Relaxed structures: K3As

In K3As, every As atom was replaced by P, Sb or Bi. Each began in the structure of K3As, and the atoms and the lattice relaxed within its symmetry.

K3As (P63/mmc), relaxed in PBE (VASP):
{"group": "P6_3/mmc", "cell": {"a": 5.865, "c": 10.383}, "sites": [["As", "2c", "1/3", "2/3", 0.25], ["K", "2b", 0, 0, 0.25], ["K", "4f", "1/3", "2/3", 0.5788]]}

K3P (P63/mmc), relaxed in PBE (VASP):
{"group": "P6_3/mmc", "cell": {"a": 5.738, "c": 10.142}, "sites": [["K", "2b", 0, 0, 0.25], ["K", "4f", "1/3", "2/3", 0.5784], ["P", "2c", "1/3", "2/3", 0.25]]}

K3Sb (P63/mmc), relaxed in PBE (VASP):
{"group": "P6_3/mmc", "cell": {"a": 6.125, "c": 10.876}, "sites": [["K", "2b", 0, 0, 0.25], ["K", "4f", "1/3", "2/3", 0.581], ["Sb", "2c", "1/3", "2/3", 0.25]]}

K3Bi (P63/mmc), relaxed in PBE (VASP):
{"group": "P6_3/mmc", "cell": {"a": 6.237, "c": 11.082}, "sites": [["Bi", "2c", "1/3", "2/3", 0.25], ["K", "2b", 0, 0, 0.25], ["K", "4f", "1/3", "2/3", 0.5807]]}

K3Bi (P63/mmc), relaxed in LDA (CP2K):
{"group": "P6_3/mmc", "cell": {"a": 5.998, "c": 10.631}, "sites": [["Bi", "2c", "1/3", "2/3", 0.25], ["K", "2b", 0, 0, 0.25], ["K", "4f", "1/3", "2/3", 0.5825]]}

K3P (P63/mmc), held on the lattice of K3As, relaxed in PBE (VASP):
{"group": "P6_3/mmc", "cell": {"a": 5.865, "c": 10.383}, "sites": [["K", "2b", 0, 0, 0.25], ["K", "4f", "1/3", "2/3", 0.5768], ["P", "2c", "1/3", "2/3", 0.25]]}

K3P (P63/mmc), held on the lattice of K3As, relaxed in LDA (CP2K):
{"group": "P6_3/mmc", "cell": {"a": 5.622, "c": 9.932}, "sites": [["K", "2b", 0, 0, 0.25], ["K", "4f", "1/3", "2/3", 0.5798], ["P", "2c", "1/3", "2/3", 0.25]]}
